Relaxed structures: HfZr3O8

In HfZr3O8 at 7.5 GPa, every O atom was replaced by S or Se. Each began in the structure of HfZr3O8, and the atoms and the lattice relaxed at 7.5 GPa within its symmetry.

HfZr3S8 (R-3m), at 7.5 GPa, relaxed in PBE (Quantum ESPRESSO):
{"group": "R-3m", "cell": {"a": 4.33, "c": 42.42}, "sites": [["Hf", "3b", 0, 0, 0.5], ["S", "6c", 0, 0, 0.0626], ["S", "6c", 0, 0, 0.1868], ["S", "6c", 0, 0, 0.3123], ["S", "6c", 0, 0, 0.4381], ["Zr", "3a", 0, 0, 0], ["Zr", "6c", 0, 0, 0.2497]]}

HfZr3Se8 (R-3m), at 7.5 GPa, relaxed in PBE (Quantum ESPRESSO):
{"group": "R-3m", "cell": {"a": 4.543, "c": 44.485}, "sites": [["Hf", "3b", 0, 0, 0.5], ["Se", "6c", 0, 0, 0.0626], ["Se", "6c", 0, 0, 0.1869], ["Se", "6c", 0, 0, 0.3123], ["Se", "6c", 0, 0, 0.4381], ["Zr", "3a", 0, 0, 0], ["Zr", "6c", 0, 0, 0.2497]]}
